Relaxed structures: Sc3SbTe2

In Sc3SbTe2, a fraction x of the Sc atoms was replaced by In. Every composition used one cell of 12 atoms with 6 of these sites, and the atoms and the lattice relaxed.

Sc5InSb2Te4 (P1), relaxed in PBEsol (VASP):
12
Lattice="4.1793 5.926 0.0018 4.1637 -5.915 0.0093 -2.094 -2.959 -6.2708" pbc="T T T"
Te 2.037 -0.064 -6.263
Sc 2.033 -2.98 -6.225
In -2.003 -2.879 -6.203
Sc 4.218 0.063 -4.284
Sc 4.105 -5.97 -4.199
Sb 0.051 -2.962 -4.096
Te 4.095 -2.963 -4.125
Te 2.146 -0.002 -2.189
Sc 6.248 -2.951 -2.097
Te 6.192 0 -2.115
Sc 2.081 -2.964 -2.001
Sb 4.19 -2.897 -0.029

Sc3In3Sb2Te4 (P-1), relaxed in PBEsol (VASP):
{"group": "P-1", "cell": {"a": 7.307, "b": 7.315, "c": 7.488, "alpha": 99.44, "beta": 117.1, "gamma": 100.9}, "sites": [["In", "1b", 0, 0, 0.5], ["In", "2i", 0.1873, 0.5013, 0.3654], ["Sb", "2i", 0.4199, 0.2401, 0.5959], ["Sc", "1e", 0.5, 0.5, 0], ["Sc", "2i", 0.3251, 0.0041, 0.1811], ["Te", "2i", 0.1004, 0.2491, 0.9417], ["Te", "2i", 0.2823, 0.765, 0.7976]]}

ScIn5Sb2Te4 (P1), relaxed in PBEsol (VASP):
12
Lattice="4.3055 6.1187 -0.0046 4.3091 -6.1214 0.0056 -2.1493 -3.054 -6.4814" pbc="T T T"
In -2.034 -2.955 -6.406
In 2.042 -3.04 -6.439
Te 2.252 0.046 -6.38
Te 4.323 -3.01 -4.361
In -0.098 -0.203 -4.378
Sc 4.368 -0.112 -4.334
Sb 0.028 -3.222 -4.204
Te 2.23 0.05 -2.335
In 2.163 -2.988 -2.163
Te 6.375 0.045 -2.174
In 6.431 -2.991 -2.143
Sb 4.255 -3.012 -0.048

In3SbTe2 (C2/c), relaxed in r2SCAN (VASP):
{"group": "C2/c", "cell": {"a": 7.551, "b": 13.082, "c": 7.566, "beta": 109.35}, "sites": [["In", "4d", 0.25, 0.25, 0.5], ["In", "8f", 0.2354, 0.0794, 0.9937], ["Sb", "4e", 0, 0.09, 0.25], ["Te", "4e", 0, 0.2559, 0.75], ["Te", "4e", 0, 0.4181, 0.25]]}

In3SbTe2 (C2/c), relaxed in PBEsol (VASP):
{"group": "C2/c", "cell": {"a": 7.469, "b": 12.95, "c": 7.49, "beta": 109.35}, "sites": [["In", "4d", 0.25, 0.25, 0.5], ["In", "8f", 0.2357, 0.0799, 0.9925], ["Sb", "4e", 0, 0.0898, 0.25], ["Te", "4e", 0, 0.2564, 0.75], ["Te", "4e", 0, 0.4183, 0.25]]}
